Crystal record: SnGe2SeTe2 (P-3m1)

The starting structure is that of Ge3SeTe2 (P-3m1), with 1/3 of the Ge replaced by Sn in one ordered arrangement.

Method
Structure relaxed by r2SCAN in the program VASP. Also run on that structure: the hybrid HSE06 (VASP). Relaxed separately: PBEsol (GPAW) and the machine-learned potential PET-OMat-S.

Computing times, on virtual CPUs of a shared AMD EPYC server
Method | k-points | One run
r2SCAN (VASP) | 11×11×4 | not given
r2SCAN (GPAW) | 11×11×4 | 3.8 min on 4 CPUs
PBEsol (GPAW) | 11×11×4 | 1.9 min on 2 CPUs
TPSS (VASP) | 11×11×4 | not given
HSE06 (VASP) | 6×6×2 | not given
PET-OMat-S | n/a | under 1 s on 1 CPU
One run is the wall time to compute the 6-atom cell from scratch, at fixed geometry with those k-points, plus any analysis of its bands, orbitals and charges, which differs between methods.

A machine-learned potential finds that this structure, once disturbed, distorts and gains at least 18 meV per atom. Spin-orbit coupling is left out of the properties listed below, though the crystal holds Te. The density of states is a broadened average over interpolated bands, and can be 20% or more from the value at the Fermi level itself.

Properties
Band gap (eV): r2SCAN gives 0.05, HSE06 gives 0.17, PBEsol gives 0.00
Formation energy (eV/atom): r2SCAN gives −0.108, PBEsol gives −0.191, PET-OMat-S gives −0.173
Volume per atom (Å³): r2SCAN gives 26.80, PBEsol gives 25.74, PET-OMat-S gives 27.35
Bulk modulus (GPa): PET-OMat-S gives 46
Density of states at E_F (states/eV per atom): PBEsol gives 0.03

The r2SCAN gap is so narrow that the bands may be crossed or inverted.

Stability
At 0 K, PET-OMat-S finds it unstable, with imaginary vibration at the zone centre (down to 85i cm⁻¹).

Structure
The crystal is trigonal (P-3m1). Its primitive cell in POSCAR format:
SnGe2SeTe2
1.0
4.2268 0 0
-2.1134 3.6606 0
0 0 10.3915
Ge Se Sn Te
2 1 1 2
Direct
0.3333 0.6667 0.145
0.6667 0.3333 0.855
0 0 0
0 0 0.5
0.3333 0.6667 0.6902
0.6667 0.3333 0.3098